FeRhNi6 (Fmmm)

FeRhNi6 was built from CrRhNi6 (Fmmm) by replacing Cr by Fe.

How was it computed?
We optimised the atoms and lattice with plane-wave PBEsol in VASP, keeping the symmetry. We then ran r2SCAN (VASP) and GAM (VASP) on the result. For comparison we relaxed it with the machine-learned potential MACE-MPA-0.

Computing times, on virtual CPUs of a shared Intel Xeon server
Method | k-points | One run
PBEsol (VASP) | 10×10×10 | not given
GAM (VASP) | 10×10×10 | not given
r2SCAN (VASP) | 10×10×10 | not given
MACE-MPA-0 | n/a | under 1 s on 1 CPU
PBEsol+DMFT (w2dynamics) | 10×10×10 | 17 min on 16 CPUs
One run is the wall time to compute the 8-atom cell from scratch, at fixed geometry with those k-points, plus any analysis of its bands, orbitals and charges, which differs between methods. DMFT's k-points and times are for primitive cells, which can have fewer atoms, and one run covers its bands and all the iterations of its loop.

GAM is a nonseparable gradient functional of the Minnesota family, made for molecules, including those with transition metals. The density of states is a broadened average over interpolated bands, and can be 20% or more from the value at the Fermi level itself. The spins were started parallel, and another order may lie lower.

Where are the atoms?
data_FeRhNi6
_symmetry_space_group_name_H-M 'Fmmm'
_symmetry_Int_Tables_number 69
_cell_length_a 4.987
_cell_length_b 7.083
_cell_length_c 9.952
_cell_angle_alpha 90
_cell_angle_beta 90
_cell_angle_gamma 90
loop_
_atom_site_label
_atom_site_fract_x
_atom_site_fract_y
_atom_site_fract_z
Fe1 0 0 0
Ni1 0 0 0.2479
Ni2 0.25 0.25 0.1276
Rh1 0 0 0.5

What is known of its stability?
At 0 K, MACE-MPA-0 finds no imaginary vibration in a supercell of 64 atoms.

What does the calculation predict?
Formation energy (eV/atom): PBEsol gives −0.011, MACE-MPA-0 gives −0.020
Spin moment per atom (μB): PBEsol gives 0.91, r2SCAN gives 1.03, GAM gives 1.00
Volume per atom (Å³): PBEsol gives 10.98, MACE-MPA-0 gives 11.55
Bulk modulus (GPa): MACE-MPA-0 gives 206
Density of states at E_F (states/eV per atom): PBEsol gives 1.30, r2SCAN gives 0.97, GAM gives 1.22

It has no band gap in PBEsol, and the states at the Fermi level are mainly Ni d. Dynamical mean-field theory (PBEsol+DMFT in w2dynamics; U = 6.6 eV and J = 0.82 eV on Fe d; U = 8.5 eV and J = 0.93 eV on Ni d; U = 4.5 eV and J = 0.67 eV on Rh d) describes the paramagnet at 600 K. Such results depend on U and J. The paramagnet is a metal whose carriers scatter off the localised d electrons of Fe, so no mass enhancement is given. It has unscreened d moments of up to 2.5 μB.